Relaxed structures: La2YNi9

In La2YNi9, every Y atom was replaced by Sc, Nd, Er or Lu. Each began in the structure of La2YNi9, and the atoms and the lattice relaxed within its symmetry.

La2ScNi9 (R-3m), relaxed in PBEsol (VASP):
{"group": "R-3m", "cell": {"a": 4.85, "c": 24.766}, "sites": [["La", "6c", 0, 0, 0.1368], ["Ni", "3b", 0, 0, 0.5], ["Ni", "6c", 0, 0, 0.3328], ["Ni", "18h", 0.001, 0.5005, 0.0784], ["Sc", "3a", 0, 0, 0]]}

La2LuNi9 (R-3m), relaxed in PBEsol (VASP):
{"group": "R-3m", "cell": {"a": 4.887, "c": 24.735}, "sites": [["La", "6c", 0, 0, 0.1376], ["Lu", "3a", 0, 0, 0], ["Ni", "3b", 0, 0, 0.5], ["Ni", "6c", 0, 0, 0.3327], ["Ni", "18h", 0.0012, 0.5006, 0.0788]]}

La2ScNi9 (R-3m), held on the lattice of La2YNi9, relaxed in r2SCAN (VASP):
{"group": "R-3m", "cell": {"a": 4.942, "c": 24.997}, "sites": [["La", "6c", 0, 0, 0.136], ["Ni", "3b", 0, 0, 0.5], ["Ni", "6c", 0, 0, 0.3327], ["Ni", "18h", 0.0016, 0.5008, 0.0777], ["Sc", "3a", 0, 0, 0]]}

La2ScNi9 (R-3m), held on the lattice of La2YNi9, relaxed in PBEsol (VASP):
{"group": "R-3m", "cell": {"a": 4.911, "c": 24.721}, "sites": [["La", "6c", 0, 0, 0.1368], ["Ni", "3b", 0, 0, 0.5], ["Ni", "6c", 0, 0, 0.3327], ["Ni", "18h", 0.0013, 0.5006, 0.0785], ["Sc", "3a", 0, 0, 0]]}
